Relaxed structures: SrAgP

In SrAgP, one P atom in 8 was replaced by Ge, As or Sb. All runs used one cell of 24 atoms, in which the atoms and the lattice relaxed.

SrAgP (P63/mmc), relaxed in r2SCAN+D3(BJ):
{"group": "P6_3/mmc", "cell": {"a": 4.385, "c": 8.209}, "sites": [["Ag", "2d", "1/3", "2/3", 0.75], ["P", "2c", "1/3", "2/3", 0.25], ["Sr", "2a", 0, 0, 0]]}

SrAgP (P63/mmc), relaxed in HSE03:
{"group": "P6_3/mmc", "cell": {"a": 4.419, "c": 8.328}, "sites": [["Ag", "2d", "1/3", "2/3", 0.75], ["P", "2c", "1/3", "2/3", 0.25], ["Sr", "2a", 0, 0, 0]]}

Ge substituting for P in SrAgP (P63/mmc), 1 in 8, spin-polarized, relaxed in r2SCAN:
{"group": "P-6m2", "cell": {"a": 8.805, "c": 8.448}, "sites": [["Ag", "1b", 0, 0, 0.5], ["Ag", "1e", "2/3", "1/3", 0], ["Ag", "3j", 0.1685, 0.337, 0], ["Ag", "3k", 0.0004, 0.5002, 0.5], ["Ge", "1a", 0, 0, 0], ["P", "1f", "2/3", "1/3", 0.5], ["P", "3j", 0.5001, 0.0003, 0], ["P", "3k", 0.1673, 0.3346, 0.5], ["Sr", "2h", "1/3", "2/3", 0.2518], ["Sr", "6n", 0.3334, 0.1667, 0.2527]]}

Ge substituting for P in SrAgP (P63/mmc), 1 in 8, spin-polarized, relaxed in PBEsol:
{"group": "P-6m2", "cell": {"a": 8.696, "c": 8.365}, "sites": [["Ag", "1a", 0, 0, 0], ["Ag", "1f", "2/3", "1/3", 0.5], ["Ag", "3j", 0.0046, 0.5023, 0], ["Ag", "3k", 0.1669, 0.3338, 0.5], ["Ge", "1e", "2/3", "1/3", 0], ["P", "1b", 0, 0, 0.5], ["P", "3j", 0.1665, 0.333, 0], ["P", "3k", 0.0012, 0.5006, 0.5], ["Sr", "2h", "1/3", "2/3", 0.2506], ["Sr", "6n", 0.3332, 0.1666, 0.2514]]}

Ge substituting for P in SrAgP (P63/mmc), 1 in 8, spin-polarized, relaxed in r2SCAN+D3(BJ):
{"group": "P-6m2", "cell": {"a": 8.762, "c": 8.343}, "sites": [["Ag", "1a", 0, 0, 0], ["Ag", "1f", "2/3", "1/3", 0.5], ["Ag", "3j", 0.0004, 0.5002, 0], ["Ag", "3k", 0.1686, 0.3373, 0.5], ["Ge", "1b", 0, 0, 0.5], ["P", "1e", "2/3", "1/3", 0], ["P", "3j", 0.1673, 0.3346, 0], ["P", "3k", 0.5002, 0.0003, 0.5], ["Sr", "2h", "1/3", "2/3", 0.248], ["Sr", "6n", 0.3335, 0.1667, 0.2471]]}

As substituting for P in SrAgP (P63/mmc), 1 in 8, relaxed in r2SCAN:
{"group": "P-6m2", "cell": {"a": 8.848, "c": 8.326}, "sites": [["Ag", "1a", 0, 0, 0], ["Ag", "1f", "2/3", "1/3", 0.5], ["Ag", "3j", 0.5001, 0.0002, 0], ["Ag", "3k", 0.1713, 0.3426, 0.5], ["As", "1b", 0, 0, 0.5], ["P", "1e", "2/3", "1/3", 0], ["P", "3j", 0.1667, 0.3334, 0], ["P", "3k", 0.5007, 0.0014, 0.5], ["Sr", "2h", "1/3", "2/3", 0.2477], ["Sr", "6n", 0.3343, 0.1671, 0.2496]]}

As substituting for P in SrAgP (P63/mmc), 1 in 8, relaxed in PBEsol:
{"group": "P-6m2", "cell": {"a": 8.738, "c": 8.236}, "sites": [["Ag", "1a", 0, 0, 0], ["Ag", "1f", "2/3", "1/3", 0.5], ["Ag", "3j", 0.5001, 0.0001, 0], ["Ag", "3k", 0.1713, 0.3425, 0.5], ["As", "1b", 0, 0, 0.5], ["P", "1e", "2/3", "1/3", 0], ["P", "3j", 0.1667, 0.3333, 0], ["P", "3k", 0.5007, 0.0014, 0.5], ["Sr", "2h", "1/3", "2/3", 0.2476], ["Sr", "6n", 0.3344, 0.1672, 0.2495]]}

As substituting for P in SrAgP (P63/mmc), 1 in 8, relaxed in r2SCAN+D3(BJ):
{"group": "P-6m2", "cell": {"a": 8.803, "c": 8.218}, "sites": [["Ag", "1a", 0, 0, 0], ["Ag", "1f", "2/3", "1/3", 0.5], ["Ag", "3j", 0.5001, 0.0001, 0], ["Ag", "3k", 0.1712, 0.3423, 0.5], ["As", "1b", 0, 0, 0.5], ["P", "1e", "2/3", "1/3", 0], ["P", "3j", 0.1667, 0.3334, 0], ["P", "3k", 0.5007, 0.0014, 0.5], ["Sr", "2h", "1/3", "2/3", 0.2478], ["Sr", "6n", 0.3343, 0.1672, 0.2496]]}

As substituting for P in SrAgP (P63/mmc), 1 in 8, relaxed in HSE06:
{"group": "P-6m2", "cell": {"a": 8.865, "c": 8.333}, "sites": [["Ag", "1b", 0, 0, 0.5], ["Ag", "1e", "2/3", "1/3", 0], ["Ag", "3j", 0.171, 0.342, 0], ["Ag", "3k", 0.5001, 0.0001, 0.5], ["As", "1a", 0, 0, 0], ["P", "1f", "2/3", "1/3", 0.5], ["P", "3j", 0.5006, 0.0013, 0], ["P", "3k", 0.1667, 0.3334, 0.5], ["Sr", "2h", "1/3", "2/3", 0.2524], ["Sr", "6n", 0.3344, 0.1672, 0.2505]]}

As substituting for P in SrAgP (P63/mmc), 1 in 8, relaxed in HSE03:
{"group": "P-6m2", "cell": {"a": 8.87, "c": 8.34}, "sites": [["Ag", "1b", 0, 0, 0.5], ["Ag", "1e", "2/3", "1/3", 0], ["Ag", "3j", 0.171, 0.3421, 0], ["Ag", "3k", 0.5001, 0.0001, 0.5], ["As", "1a", 0, 0, 0], ["P", "1f", "2/3", "1/3", 0.5], ["P", "3j", 0.5006, 0.0013, 0], ["P", "3k", 0.1667, 0.3334, 0.5], ["Sr", "2h", "1/3", "2/3", 0.2524], ["Sr", "6n", 0.3344, 0.1672, 0.2505]]}

Sb substituting for P in SrAgP (P63/mmc), 1 in 8, relaxed in r2SCAN:
{"group": "P-6m2", "cell": {"a": 8.911, "c": 8.376}, "sites": [["Ag", "1b", 0, 0, 0.5], ["Ag", "1e", "2/3", "1/3", 0], ["Ag", "3j", 0.1674, 0.3347, 0], ["Ag", "3k", 0.0196, 0.5098, 0.5], ["P", "1a", 0, 0, 0], ["P", "3j", 0.0001, 0.5001, 0], ["P", "3k", 0.1654, 0.3308, 0.5], ["Sb", "1f", "2/3", "1/3", 0.5], ["Sr", "2h", "1/3", "2/3", 0.2455], ["Sr", "6n", 0.3276, 0.1638, 0.2469]]}

Sb substituting for P in SrAgP (P63/mmc), 1 in 8, relaxed in PBEsol:
{"group": "P-6m2", "cell": {"a": 8.8, "c": 8.279}, "sites": [["Ag", "1b", 0, 0, 0.5], ["Ag", "1e", "2/3", "1/3", 0], ["Ag", "3j", 0.1765, 0.3531, 0], ["Ag", "3k", 0.0012, 0.5006, 0.5], ["P", "1f", "2/3", "1/3", 0.5], ["P", "3j", 0.5013, 0.0026, 0], ["P", "3k", 0.1666, 0.3333, 0.5], ["Sb", "1a", 0, 0, 0], ["Sr", "2h", "1/3", "2/3", 0.2547], ["Sr", "6n", 0.3391, 0.1695, 0.2531]]}

Sb substituting for P in SrAgP (P63/mmc), 1 in 8, relaxed in r2SCAN+D3(BJ):
{"group": "P-6m2", "cell": {"a": 8.867, "c": 8.265}, "sites": [["Ag", "1b", 0, 0, 0.5], ["Ag", "1e", "2/3", "1/3", 0], ["Ag", "3j", 0.1763, 0.3526, 0], ["Ag", "3k", 0.0014, 0.5007, 0.5], ["P", "1f", "2/3", "1/3", 0.5], ["P", "3j", 0.5013, 0.0025, 0], ["P", "3k", 0.1667, 0.3334, 0.5], ["Sb", "1a", 0, 0, 0], ["Sr", "2h", "1/3", "2/3", 0.2544], ["Sr", "6n", 0.3392, 0.1696, 0.2532]]}

Sb substituting for P in SrAgP (P63/mmc), 1 in 8, relaxed in HSE06:
{"group": "P-6m2", "cell": {"a": 8.928, "c": 8.382}, "sites": [["Ag", "1a", 0, 0, 0], ["Ag", "1f", "2/3", "1/3", 0.5], ["Ag", "3j", 0.0013, 0.5006, 0], ["Ag", "3k", 0.1762, 0.3523, 0.5], ["P", "1e", "2/3", "1/3", 0], ["P", "3j", 0.1668, 0.3336, 0], ["P", "3k", 0.5012, 0.0024, 0.5], ["Sb", "1b", 0, 0, 0.5], ["Sr", "2h", "1/3", "2/3", 0.2453], ["Sr", "6n", 0.339, 0.1695, 0.247]]}

Sb substituting for P in SrAgP (P63/mmc), 1 in 8, relaxed in HSE03:
{"group": "P-6m2", "cell": {"a": 8.934, "c": 8.388}, "sites": [["Ag", "1b", 0, 0, 0.5], ["Ag", "1c", "1/3", "2/3", 0], ["Ag", "3j", 0.3346, 0.1673, 0], ["Ag", "3k", 0.5096, 0.0191, 0.5], ["P", "1a", 0, 0, 0], ["P", "3j", 0.5001, 0.0003, 0], ["P", "3k", 0.3309, 0.1654, 0.5], ["Sb", "1d", "1/3", "2/3", 0.5], ["Sr", "2i", "2/3", "1/3", 0.2452], ["Sr", "6n", 0.1638, 0.3277, 0.247]]}
